Relaxed structures: LaBi2O4I

In LaBi2O4I, every Bi atom was replaced by Sc, As or Sb. Each began in the structure of LaBi2O4I, and the atoms and the lattice relaxed within its symmetry.

LaBi2O4I (P4/mmm), relaxed in LDA (VASP):
{"group": "P4/mmm", "cell": {"a": 3.956, "c": 9.46}, "sites": [["Bi", "2h", 0.5, 0.5, 0.2676], ["I", "1b", 0, 0, 0.5], ["La", "1a", 0, 0, 0], ["O", "4i", 0, 0.5, 0.1561]]}

LaBi2O4I (P4/mmm), relaxed in SCAN (VASP):
{"group": "P4/mmm", "cell": {"a": 4.003, "c": 9.749}, "sites": [["Bi", "2h", 0.5, 0.5, 0.2619], ["I", "1b", 0, 0, 0.5], ["La", "1a", 0, 0, 0], ["O", "4i", 0, 0.5, 0.1535]]}

LaBi2O4I (P4/mmm), relaxed in r2SCAN-L (VASP):
{"group": "P4/mmm", "cell": {"a": 4.015, "c": 9.767}, "sites": [["Bi", "2h", 0.5, 0.5, 0.2617], ["I", "1b", 0, 0, 0.5], ["La", "1a", 0, 0, 0], ["O", "4i", 0, 0.5, 0.1536]]}

LaSc2O4I (P4/mmm), unstable to distortion according to a learned potential, relaxed in PBEsol (our DFT code):
{"group": "P4/mmm", "cell": {"a": 3.833, "c": 9.081}, "sites": [["I", "1b", 0, 0, 0.5], ["La", "1a", 0, 0, 0], ["O", "4i", 0, 0.5, 0.1684], ["Sc", "2h", 0.5, 0.5, 0.2497]]}

LaSc2O4I (P4/mmm), unstable to distortion according to a learned potential, relaxed in r2SCAN-L (VASP):
{"group": "P4/mmm", "cell": {"a": 3.865, "c": 9.183}, "sites": [["I", "1b", 0, 0, 0.5], ["La", "1a", 0, 0, 0], ["O", "4i", 0, 0.5, 0.1677], ["Sc", "2h", 0.5, 0.5, 0.2482]]}

LaSc2O4I (P4/mmm), unstable to distortion according to a learned potential, relaxed in HSE06 (our DFT code):
{"group": "P4/mmm", "cell": {"a": 3.857, "c": 9.268}, "sites": [["I", "1b", 0, 0, 0.5], ["La", "1a", 0, 0, 0], ["O", "4i", 0, 0.5, 0.166], ["Sc", "2h", 0.5, 0.5, 0.2442]]}

LaAs2O4I (P4/mmm), unstable to distortion according to a learned potential, relaxed in r2SCAN (our DFT code):
{"group": "P4/mmm", "cell": {"a": 3.768, "c": 9.383}, "sites": [["As", "2h", 0.5, 0.5, 0.2594], ["I", "1b", 0, 0, 0.5], ["La", "1a", 0, 0, 0], ["O", "4i", 0, 0.5, 0.1686]]}

LaAs2O4I (P4/mmm), unstable to distortion according to a learned potential, relaxed in LDA (VASP):
{"group": "P4/mmm", "cell": {"a": 3.718, "c": 9.059}, "sites": [["As", "2h", 0.5, 0.5, 0.2669], ["I", "1b", 0, 0, 0.5], ["La", "1a", 0, 0, 0], ["O", "4i", 0, 0.5, 0.1722]]}

LaAs2O4I (P4/mmm), unstable to distortion according to a learned potential, relaxed in SCAN (VASP):
{"group": "P4/mmm", "cell": {"a": 3.769, "c": 9.317}, "sites": [["As", "2h", 0.5, 0.5, 0.2602], ["I", "1b", 0, 0, 0.5], ["La", "1a", 0, 0, 0], ["O", "4i", 0, 0.5, 0.1686]]}

LaAs2O4I (P4/mmm), unstable to distortion according to a learned potential, relaxed in r2SCAN-L (VASP):
{"group": "P4/mmm", "cell": {"a": 3.783, "c": 9.357}, "sites": [["As", "2h", 0.5, 0.5, 0.2604], ["I", "1b", 0, 0, 0.5], ["La", "1a", 0, 0, 0], ["O", "4i", 0, 0.5, 0.1681]]}

LaAs2O4I (P4/mmm), unstable to distortion according to a learned potential, relaxed in HSE06 (our DFT code):
{"group": "P4/mmm", "cell": {"a": 3.745, "c": 9.332}, "sites": [["As", "2h", 0.5, 0.5, 0.2608], ["I", "1b", 0, 0, 0.5], ["La", "1a", 0, 0, 0], ["O", "4i", 0, 0.5, 0.1692]]}

LaSb2O4I (P4/mmm), relaxed in LDA (VASP):
{"group": "P4/mmm", "cell": {"a": 3.861, "c": 9.328}, "sites": [["I", "1b", 0, 0, 0.5], ["La", "1a", 0, 0, 0], ["O", "4i", 0, 0.5, 0.1622], ["Sb", "2h", 0.5, 0.5, 0.2684]]}

LaSb2O4I (P4/mmm), relaxed in SCAN (VASP):
{"group": "P4/mmm", "cell": {"a": 3.898, "c": 9.626}, "sites": [["I", "1b", 0, 0, 0.5], ["La", "1a", 0, 0, 0], ["O", "4i", 0, 0.5, 0.1594], ["Sb", "2h", 0.5, 0.5, 0.2624]]}

LaSb2O4I (P4/mmm), relaxed in r2SCAN-L (VASP):
{"group": "P4/mmm", "cell": {"a": 3.913, "c": 9.637}, "sites": [["I", "1b", 0, 0, 0.5], ["La", "1a", 0, 0, 0], ["O", "4i", 0, 0.5, 0.1592], ["Sb", "2h", 0.5, 0.5, 0.2624]]}

LaSb2O4I (P4/mmm), relaxed in HSE06 (our DFT code):
{"group": "P4/mmm", "cell": {"a": 3.894, "c": 9.639}, "sites": [["I", "1b", 0, 0, 0.5], ["La", "1a", 0, 0, 0], ["O", "4i", 0, 0.5, 0.1592], ["Sb", "2h", 0.5, 0.5, 0.2617]]}
